Relaxed structures: HfTi3N4

Biaxial strain was applied to HfTi3N4 in the (001) plane. Positive strain is tensile. The atoms and the rest of the lattice relaxed, so that the only stress is the imposed one.

HfTi3N4 (P4/mmm), relaxed in PBE (VASP):
{"group": "P4/mmm", "cell": {"a": 3.075, "c": 8.657}, "sites": [["Hf", "1c", 0.5, 0.5, 0], ["N", "1a", 0, 0, 0], ["N", "1b", 0, 0, 0.5], ["N", "2h", 0.5, 0.5, 0.255], ["Ti", "1d", 0.5, 0.5, 0.5], ["Ti", "2g", 0, 0, 0.2639]]}

HfTi3N4 (P4/mmm), -1% biaxial strain in the (001) plane, relaxed in PBE (VASP):
{"group": "P4/mmm", "cell": {"a": 3.044, "c": 8.696}, "sites": [["Hf", "1c", 0.5, 0.5, 0], ["N", "1a", 0, 0, 0], ["N", "1b", 0, 0, 0.5], ["N", "2h", 0.5, 0.5, 0.255], ["Ti", "1d", 0.5, 0.5, 0.5], ["Ti", "2g", 0, 0, 0.2641]]}

HfTi3N4 (P4/mmm), -0.5% biaxial strain in the (001) plane, relaxed in PBE (VASP):
{"group": "P4/mmm", "cell": {"a": 3.06, "c": 8.676}, "sites": [["Hf", "1c", 0.5, 0.5, 0], ["N", "1a", 0, 0, 0], ["N", "1b", 0, 0, 0.5], ["N", "2h", 0.5, 0.5, 0.255], ["Ti", "1d", 0.5, 0.5, 0.5], ["Ti", "2g", 0, 0, 0.264]]}

HfTi3N4 (P4/mmm), +0.5% biaxial strain in the (001) plane, relaxed in PBE (VASP):
{"group": "P4/mmm", "cell": {"a": 3.091, "c": 8.64}, "sites": [["Hf", "1c", 0.5, 0.5, 0], ["N", "1a", 0, 0, 0], ["N", "1b", 0, 0, 0.5], ["N", "2h", 0.5, 0.5, 0.2551], ["Ti", "1d", 0.5, 0.5, 0.5], ["Ti", "2g", 0, 0, 0.2637]]}

HfTi3N4 (P4/mmm), +1% biaxial strain in the (001) plane, relaxed in PBE (VASP):
{"group": "P4/mmm", "cell": {"a": 3.106, "c": 8.623}, "sites": [["Hf", "1c", 0.5, 0.5, 0], ["N", "1a", 0, 0, 0], ["N", "1b", 0, 0, 0.5], ["N", "2h", 0.5, 0.5, 0.2552], ["Ti", "1d", 0.5, 0.5, 0.5], ["Ti", "2g", 0, 0, 0.2634]]}

HfTi3N4 (P4/mmm), +1% biaxial strain in the (001) plane, other dimensions held, relaxed in PBE (VASP):
{"group": "P4/mmm", "cell": {"a": 3.106, "c": 8.657}, "sites": [["Hf", "1c", 0.5, 0.5, 0], ["N", "1a", 0, 0, 0], ["N", "1b", 0, 0, 0.5], ["N", "2h", 0.5, 0.5, 0.255], ["Ti", "1d", 0.5, 0.5, 0.5], ["Ti", "2g", 0, 0, 0.264]]}
